Relaxed structures: B4P2AsSb

Films of B4P2AsSb with (11-20) faces were cut to different thicknesses. Each has the bulk's composition, and bare surfaces. Indices refer to the conventional cell of the ordered crystal (R3m). The in-plane lattice was held at the bulk's, and all atoms relaxed.

B4P2AsSb (R3m), relaxed in r2SCAN:
{"group": "R3m", "cell": {"a": 3.384, "c": 33.244}, "sites": [["As", "3a", 0, 0, 0.6914], ["B", "3a", 0, 0, 0.0041], ["B", "3a", 0, 0, 0.2422], ["B", "3a", 0, 0, 0.4986], ["B", "3a", 0, 0, 0.7542], ["P", "3a", 0, 0, 0.1843], ["P", "3a", 0, 0, 0.4395], ["Sb", "3a", 0, 0, 0.9357]]}

B4P2AsSb (R3m), relaxed in r2SCAN+D4:
{"group": "R3m", "cell": {"a": 3.372, "c": 33.131}, "sites": [["As", "3a", 0, 0, 0.3085], ["B", "3a", 0, 0, 0.2458], ["B", "3a", 0, 0, 0.5014], ["B", "3a", 0, 0, 0.7579], ["B", "3a", 0, 0, 0.9959], ["P", "3a", 0, 0, 0.5605], ["P", "3a", 0, 0, 0.8157], ["Sb", "3a", 0, 0, 0.0643]]}

The (11-20) surface of B4P2AsSb (R3m), 5.1 Å film, relaxed in r2SCAN:
24
Lattice="11.2527 -0.0012 0 -1.0168 5.7717 0 0 0 16.3686" pbc="T T F"
Sb 8.679 2.478 6.049
As 0.682 1.121 6.287
P 5.494 4.018 6.49
P 2.63 5.478 6.462
B 7.362 4.14 6.707
B -0.438 2.734 6.81
B 2.61 1.28 6.934
B 4.472 5.618 6.965
B 0.225 0.184 8.184
P 6.115 1.237 8.184
B 8.015 1.647 8.184
P 3.164 2.645 8.184
B 5.097 2.939 8.184
As 0.174 4.099 8.184
B 2.244 4.42 8.184
Sb 8.223 5.558 8.184
B 2.61 1.28 9.434
B 4.472 5.618 9.403
B -0.438 2.734 9.559
B 7.362 4.14 9.661
P 5.494 4.018 9.879
P 2.63 5.478 9.907
As 0.682 1.121 10.082
Sb 8.679 2.478 10.32

The (11-20) surface of B4P2AsSb (R3m), 5.1 Å film, relaxed in PBEsol:
24
Lattice="11.2096 0.0001 0 -1.0123 5.746 0 0 0 16.3686" pbc="T T F"
Sb 8.662 2.464 6.058
As 0.677 1.122 6.282
P 5.47 3.999 6.516
P 2.615 5.452 6.468
B 7.334 4.096 6.744
B -0.439 2.713 6.855
B 2.588 1.259 6.974
B 4.443 5.583 7.013
B 0.242 0.219 8.184
P 6.091 1.246 8.184
B 7.98 1.667 8.184
P 3.149 2.641 8.184
B 5.075 2.923 8.184
As 0.185 4.104 8.184
B 2.254 4.411 8.184
Sb 8.205 5.549 8.184
B 2.588 1.259 9.394
B 4.443 5.583 9.356
B -0.439 2.713 9.513
B 7.334 4.096 9.624
P 5.47 3.999 9.853
P 2.615 5.452 9.9
As 0.677 1.122 10.086
Sb 8.662 2.464 10.311

The (11-20) surface of B4P2AsSb (R3m), 5.1 Å film, relaxed in r2SCAN+D4:
24
Lattice="11.214 -0.0009 0 -1.0132 5.7512 0 0 0 16.3686" pbc="T T F"
Sb 8.65 2.466 6.046
As 0.679 1.116 6.286
P 5.473 4 6.489
P 2.619 5.457 6.461
B 7.339 4.124 6.707
B -0.437 2.727 6.809
B 2.601 1.278 6.934
B 4.458 5.598 6.964
B 0.225 0.186 8.184
P 6.094 1.233 8.184
B 7.989 1.646 8.184
P 3.152 2.636 8.184
B 5.08 2.929 8.184
As 0.173 4.087 8.184
B 2.238 4.406 8.184
Sb 8.196 5.538 8.184
B 2.601 1.278 9.435
B 4.458 5.598 9.405
B -0.437 2.727 9.56
B 7.339 4.124 9.662
P 5.473 4 9.88
P 2.619 5.457 9.908
As 0.679 1.116 10.082
Sb 8.65 2.466 10.323

The (11-20) surface of B4P2AsSb (R3m), 6.7 Å film, relaxed in r2SCAN:
32
Lattice="11.2527 -0.0012 0 -1.0168 5.7717 0 0 0 18.053" pbc="T T F"
Sb 8.665 2.459 5.919
As 0.694 1.103 6.337
P 5.467 3.986 6.531
P 2.636 5.475 6.583
B 7.374 4.087 6.692
B -0.47 2.718 6.78
B 2.617 1.289 7.005
B 4.491 5.609 7.021
B 8.008 1.597 8.03
B 0.153 0.079 8.134
Sb 8.172 5.507 8.136
P 6.12 1.207 8.183
P 3.163 2.616 8.241
B 5.105 2.929 8.228
As 0.127 4.036 8.179
B 2.177 4.354 8.197
B 5.614 0.043 9.825
P 2.655 5.502 9.812
As 0.635 1.151 9.874
B 2.686 1.468 9.856
Sb 8.68 2.621 9.917
B -0.355 2.964 9.919
P 5.612 4.093 9.87
B 7.499 4.483 10.023
B 4.999 2.723 11.032
B 2.109 4.174 11.048
B -0.978 5.604 11.273
B 7.883 1.201 11.361
P 5.975 1.1 11.521
P 3.145 2.589 11.47
As 0.186 3.989 11.716
Sb 8.157 5.345 12.134

The (11-20) surface of B4P2AsSb (R3m), 6.7 Å film, relaxed in PBEsol:
32
Lattice="11.2096 0.0001 0 -1.0123 5.746 0 0 0 18.053" pbc="T T F"
Sb 8.642 2.443 5.916
As 0.694 1.095 6.343
P 5.445 3.959 6.558
P 2.627 5.446 6.604
B 7.353 4.048 6.719
B -0.471 2.701 6.791
B 2.607 1.28 7.025
B 4.477 5.58 7.046
B 7.976 1.619 8.026
B 0.151 0.085 8.134
Sb 8.14 5.496 8.137
P 6.097 1.214 8.188
B 5.084 2.917 8.248
As 0.122 4.02 8.182
B 2.165 4.331 8.207
P 3.149 2.609 8.252
B 5.59 0.044 9.804
B 2.671 1.458 9.846
P 2.643 5.483 9.801
As 0.628 1.147 9.871
Sb 8.646 2.623 9.916
B -0.355 2.958 9.919
P 5.591 4.087 9.865
B 7.469 4.492 10.027
B 4.983 2.707 11.007
B 2.101 4.153 11.028
B 7.859 1.175 11.334
B -0.977 5.574 11.262
P 3.133 2.573 11.449
P 5.951 1.086 11.495
As 0.187 3.968 11.71
Sb 8.136 5.316 12.137

The (11-20) surface of B4P2AsSb (R3m), 6.7 Å film, relaxed in r2SCAN+D4:
32
Lattice="11.214 -0.0009 0 -1.0132 5.7512 0 0 0 18.053" pbc="T T F"
Sb 8.636 2.448 5.915
As 0.692 1.098 6.336
P 5.446 3.966 6.532
P 2.626 5.453 6.58
B 7.35 4.069 6.695
B -0.468 2.71 6.78
B 2.609 1.285 7.005
B 4.476 5.589 7.021
B 7.981 1.597 8.028
B 0.154 0.081 8.134
Sb 8.144 5.488 8.138
P 6.099 1.203 8.185
P 3.151 2.607 8.245
B 5.088 2.919 8.231
As 0.126 4.023 8.181
B 2.17 4.34 8.198
B 5.595 0.044 9.822
P 2.645 5.483 9.808
As 0.633 1.147 9.872
B 2.677 1.465 9.855
Sb 8.65 2.613 9.915
B -0.353 2.957 9.919
P 5.592 4.079 9.868
B 7.475 4.473 10.025
B 4.982 2.713 11.032
B 2.102 4.161 11.048
B -0.975 5.586 11.273
B 7.857 1.194 11.358
P 5.952 1.091 11.521
P 3.132 2.577 11.473
As 0.185 3.974 11.717
Sb 8.13 5.324 12.138

The (11-20) surface of B4P2AsSb (R3m), 8.4 Å film, relaxed in r2SCAN:
40
Lattice="11.2527 -0.0012 0 -1.0168 5.7717 0 0 0 19.7373" pbc="T T F"
Sb 8.654 2.42 5.913
As 0.703 1.104 6.322
P 5.437 3.958 6.526
B 7.344 4.058 6.622
P 2.62 5.461 6.586
B -0.468 2.709 6.774
B 2.611 1.28 7.023
B 4.468 5.584 7.034
B 7.997 1.551 8.022
Sb 8.169 5.478 8.032
B 0.157 0.083 8.135
P 6.105 1.186 8.207
As 0.139 4.043 8.165
B 2.197 4.37 8.243
P 3.166 2.612 8.268
B 5.1 2.924 8.254
B 5.634 0.042 9.869
As 0.631 1.136 9.869
B 2.689 1.478 9.869
Sb 8.667 2.592 9.869
B -0.37 2.949 9.869
P 5.587 4.022 9.869
B 7.48 4.423 9.869
P 2.644 5.458 9.869
P 6.105 1.186 11.53
P 3.166 2.612 11.47
B 5.1 2.924 11.484
B 2.197 4.37 11.494
B 0.157 0.083 11.602
As 0.139 4.043 11.573
B 7.997 1.551 11.715
Sb 8.169 5.478 11.706
B 2.611 1.28 12.714
B 4.468 5.584 12.703
B -0.468 2.709 12.964
B 7.344 4.058 13.115
P 5.437 3.958 13.211
P 2.62 5.461 13.151
As 0.703 1.104 13.415
Sb 8.654 2.42 13.825

The (11-20) surface of B4P2AsSb (R3m), 8.4 Å film, relaxed in PBEsol:
40
Lattice="11.2096 0.0001 0 -1.0123 5.746 0 0 0 19.7373" pbc="T T F"
Sb 8.631 2.398 5.921
As 0.7 1.095 6.328
P 5.414 3.935 6.551
B 7.319 4.021 6.645
P 2.608 5.432 6.603
B -0.469 2.692 6.79
B 2.598 1.271 7.046
B 4.451 5.554 7.061
B 7.964 1.56 8.026
Sb 8.14 5.46 8.032
B 0.157 0.091 8.14
P 6.08 1.189 8.219
As 0.14 4.029 8.169
P 3.154 2.606 8.279
B 5.079 2.913 8.269
B 2.191 4.351 8.255
B 5.613 0.045 9.869
As 0.628 1.134 9.869
B 2.679 1.468 9.869
Sb 8.638 2.588 9.869
B -0.367 2.941 9.869
P 5.563 4.01 9.869
B 7.449 4.416 9.869
P 2.634 5.438 9.869
P 6.08 1.189 11.518
P 3.154 2.606 11.458
B 5.079 2.913 11.468
B 2.191 4.351 11.482
B 0.157 0.091 11.597
As 0.14 4.029 11.569
B 7.964 1.56 11.711
Sb 8.14 5.46 11.705
B 2.598 1.271 12.691
B 4.451 5.554 12.676
B -0.469 2.692 12.947
B 7.319 4.021 13.092
P 2.608 5.432 13.134
P 5.414 3.935 13.186
As 0.7 1.095 13.409
Sb 8.631 2.398 13.816

The (11-20) surface of B4P2AsSb (R3m), 8.4 Å film, relaxed in r2SCAN+D4:
40
Lattice="11.214 -0.0009 0 -1.0132 5.7512 0 0 0 19.7373" pbc="T T F"
Sb 8.626 2.407 5.913
As 0.7 1.099 6.324
P 5.416 3.939 6.53
B 7.32 4.041 6.626
P 2.609 5.439 6.588
B -0.467 2.702 6.776
B 2.602 1.277 7.026
B 4.453 5.563 7.037
B 7.97 1.549 8.024
Sb 8.142 5.458 8.035
B 0.157 0.085 8.139
P 6.084 1.182 8.212
As 0.138 4.029 8.169
B 2.19 4.355 8.248
P 3.155 2.604 8.273
B 5.082 2.913 8.259
B 5.616 0.043 9.869
As 0.629 1.133 9.869
B 2.68 1.473 9.869
Sb 8.638 2.584 9.869
B -0.368 2.941 9.869
P 5.568 4.009 9.869
B 7.455 4.411 9.869
P 2.635 5.441 9.869
P 6.084 1.182 11.525
P 3.155 2.604 11.464
B 5.082 2.913 11.478
B 2.19 4.355 11.489
B 0.157 0.085 11.599
As 0.138 4.029 11.568
B 7.97 1.549 11.713
Sb 8.142 5.458 11.702
B 2.602 1.277 12.711
B 4.453 5.563 12.7
B -0.467 2.702 12.962
B 7.32 4.041 13.112
P 2.609 5.439 13.149
P 5.416 3.939 13.207
As 0.7 1.099 13.414
Sb 8.626 2.407 13.825
